Relaxed structures: MnFeCoNi5

In MnFeCoNi5, every Co atom was replaced by Pd or Pt. Each began in the structure of MnFeCoNi5, and the atoms and the lattice relaxed within its symmetry.

MnFeCoNi5 (Amm2), spin-polarized, relaxed in PBEsol:
{"group": "Amm2", "cell": {"a": 3.486, "b": 7.057, "c": 6.946}, "sites": [["Co", "2b", 0.5, 0, 0.2545], ["Fe", "2a", 0, 0, 0.4959], ["Mn", "2a", 0, 0, 0.0015], ["Ni", "2b", 0.5, 0, 0.748], ["Ni", "4d", 0, 0.2494, 0.7494], ["Ni", "4e", 0.5, 0.2491, 0.5006]]}

MnFeCoNi5 (Amm2), spin-polarized, relaxed in r2SCAN+rVV10:
{"group": "Amm2", "cell": {"a": 3.515, "b": 7.096, "c": 7.007}, "sites": [["Co", "2b", 0.5, 0, 0.2561], ["Fe", "2a", 0, 0, 0.4958], ["Mn", "2a", 0, 0, 0.002], ["Ni", "2b", 0.5, 0, 0.7468], ["Ni", "4d", 0, 0.2469, 0.7492], ["Ni", "4e", 0.5, 0.2489, 0.5004]]}

MnFeCoNi5 (Amm2), spin-polarized, relaxed in HSEsol:
{"group": "Amm2", "cell": {"a": 3.555, "b": 7.099, "c": 7.014}, "sites": [["Co", "2b", 0.5, 0, 0.2557], ["Fe", "2a", 0, 0, 0.502], ["Mn", "2a", 0, 0, 0.998], ["Ni", "2b", 0.5, 0, 0.7451], ["Ni", "4d", 0, 0.2485, 0.7496], ["Ni", "4e", 0.5, 0.2496, 0.5]]}

MnFeCoNi5 (Amm2), spin-polarized, relaxed in HSE06:
{"group": "Amm2", "cell": {"a": 3.617, "b": 7.183, "c": 7.095}, "sites": [["Co", "2b", 0.5, 0, 0.2557], ["Fe", "2a", 0, 0, 0.5032], ["Mn", "2a", 0, 0, 0.9966], ["Ni", "2b", 0.5, 0, 0.7445], ["Ni", "4d", 0, 0.2498, 0.2498], ["Ni", "4e", 0.5, 0.2498, 0.5001]]}

MnFePdNi5 (Amm2), spin-polarized, relaxed in r2SCAN (doubtful: two programs disagree under PBEsol):
{"group": "Amm2", "cell": {"a": 3.579, "b": 7.203, "c": 7.24}, "sites": [["Fe", "2a", 0, 0, 0.5108], ["Mn", "2a", 0, 0, 0.9917], ["Ni", "2b", 0.5, 0, 0.7461], ["Ni", "4d", 0, 0.2428, 0.7493], ["Ni", "4e", 0.5, 0.2467, 0.5003], ["Pd", "2b", 0.5, 0, 0.2523]]}

MnFePdNi5 (Amm2), spin-polarized, relaxed in PBEsol (doubtful: two programs disagree under PBEsol):
{"group": "Amm2", "cell": {"a": 3.555, "b": 7.124, "c": 7.162}, "sites": [["Fe", "2a", 0, 0, 0.5108], ["Mn", "2a", 0, 0, 0.9914], ["Ni", "2b", 0.5, 0, 0.747], ["Ni", "4d", 0, 0.2428, 0.7493], ["Ni", "4e", 0.5, 0.2476, 0.5003], ["Pd", "2b", 0.5, 0, 0.2515]]}

MnFePdNi5 (Amm2), spin-polarized, relaxed in r2SCAN+rVV10:
{"group": "Amm2", "cell": {"a": 3.565, "b": 7.176, "c": 7.214}, "sites": [["Fe", "2a", 0, 0, 0.5107], ["Mn", "2a", 0, 0, 0.9917], ["Ni", "2b", 0.5, 0, 0.7463], ["Ni", "4d", 0, 0.2429, 0.7493], ["Ni", "4e", 0.5, 0.2469, 0.5002], ["Pd", "2b", 0.5, 0, 0.2522]]}

MnFePdNi5 (Amm2), spin-polarized, relaxed in HSEsol:
{"group": "Amm2", "cell": {"a": 3.582, "b": 7.171, "c": 7.211}, "sites": [["Fe", "2a", 0, 0, 0.5092], ["Mn", "2a", 0, 0, 0.9928], ["Ni", "2b", 0.5, 0, 0.7464], ["Ni", "4d", 0, 0.243, 0.749], ["Ni", "4e", 0.5, 0.2476, 0.5002], ["Pd", "2b", 0.5, 0, 0.2534]]}

MnFePdNi5 (Amm2), spin-polarized, relaxed in HSE06:
{"group": "Amm2", "cell": {"a": 3.638, "b": 7.261, "c": 7.287}, "sites": [["Fe", "2a", 0, 0, 0.5087], ["Mn", "2a", 0, 0, 0.9933], ["Ni", "2b", 0.5, 0, 0.7462], ["Ni", "4d", 0, 0.2435, 0.7489], ["Ni", "4e", 0.5, 0.2476, 0.5001], ["Pd", "2b", 0.5, 0, 0.2538]]}

MnFePtNi5 (Amm2), spin-polarized, relaxed in r2SCAN+rVV10:
{"group": "Amm2", "cell": {"a": 3.577, "b": 7.201, "c": 7.215}, "sites": [["Fe", "2a", 0, 0, 0.511], ["Mn", "2a", 0, 0, 0.9909], ["Ni", "2b", 0.5, 0, 0.7461], ["Ni", "4d", 0, 0.2432, 0.7489], ["Ni", "4e", 0.5, 0.2479, 0.5006], ["Pt", "2b", 0.5, 0, 0.2531]]}

MnFePtNi5 (Amm2), spin-polarized, relaxed in HSEsol:
{"group": "Amm2", "cell": {"a": 3.601, "b": 7.196, "c": 7.199}, "sites": [["Fe", "2a", 0, 0, 0.5089], ["Mn", "2a", 0, 0, 0.9921], ["Ni", "2b", 0.5, 0, 0.7461], ["Ni", "4d", 0, 0.2436, 0.7486], ["Ni", "4e", 0.5, 0.249, 0.5005], ["Pt", "2b", 0.5, 0, 0.2546]]}

MnFePtNi5 (Amm2), spin-polarized, relaxed in HSE06:
{"group": "Amm2", "cell": {"a": 3.647, "b": 7.285, "c": 7.28}, "sites": [["Fe", "2a", 0, 0, 0.5079], ["Mn", "2a", 0, 0, 0.9931], ["Ni", "2b", 0.5, 0, 0.7459], ["Ni", "4d", 0, 0.2435, 0.7486], ["Ni", "4e", 0.5, 0.2491, 0.5004], ["Pt", "2b", 0.5, 0, 0.2552]]}

MnFePtNi5 (Amm2), held on the lattice of MnFeCoNi5, spin-polarized, relaxed in r2SCAN:
{"group": "Amm2", "cell": {"a": 3.53, "b": 7.121, "c": 7.029}, "sites": [["Fe", "2a", 0, 0, 0.5118], ["Mn", "2a", 0, 0, 0.9898], ["Ni", "2b", 0.5, 0, 0.7464], ["Ni", "4d", 0, 0.2437, 0.749], ["Ni", "4e", 0.5, 0.2485, 0.5006], ["Pt", "2b", 0.5, 0, 0.2529]]}

MnFePtNi5 (Amm2), held on the lattice of MnFeCoNi5, spin-polarized, relaxed in PBEsol:
{"group": "Amm2", "cell": {"a": 3.486, "b": 7.057, "c": 6.946}, "sites": [["Fe", "2a", 0, 0, 0.512], ["Mn", "2a", 0, 0, 0.9895], ["Ni", "2b", 0.5, 0, 0.7479], ["Ni", "4d", 0, 0.2436, 0.7493], ["Ni", "4e", 0.5, 0.2484, 0.5004], ["Pt", "2b", 0.5, 0, 0.2512]]}

MnFePtNi5 (Amm2), held on the lattice of MnFeCoNi5, spin-polarized, relaxed in r2SCAN+rVV10:
{"group": "Amm2", "cell": {"a": 3.515, "b": 7.096, "c": 7.007}, "sites": [["Fe", "2a", 0, 0, 0.5118], ["Mn", "2a", 0, 0, 0.9897], ["Ni", "2b", 0.5, 0, 0.7465], ["Ni", "4d", 0, 0.2437, 0.749], ["Ni", "4e", 0.5, 0.2486, 0.5005], ["Pt", "2b", 0.5, 0, 0.2528]]}

MnFePtNi5 (Amm2), held on the lattice of MnFeCoNi5, spin-polarized, relaxed in HSEsol:
{"group": "Amm2", "cell": {"a": 3.552, "b": 7.098, "c": 7.02}, "sites": [["Fe", "2a", 0, 0, 0.5101], ["Mn", "2a", 0, 0, 0.9909], ["Ni", "2b", 0.5, 0, 0.7464], ["Ni", "4d", 0, 0.2441, 0.7487], ["Ni", "4e", 0.5, 0.2496, 0.5005], ["Pt", "2b", 0.5, 0, 0.2542]]}

MnFePtNi5 (Amm2), held on the lattice of MnFeCoNi5, spin-polarized, relaxed in HSE06:
{"group": "Amm2", "cell": {"a": 3.613, "b": 7.182, "c": 7.102}, "sites": [["Fe", "2a", 0, 0, 0.5091], ["Mn", "2a", 0, 0, 0.9917], ["Ni", "2b", 0.5, 0, 0.7463], ["Ni", "4d", 0, 0.2444, 0.7487], ["Ni", "4e", 0.5, 0.2498, 0.5004], ["Pt", "2b", 0.5, 0, 0.2547]]}
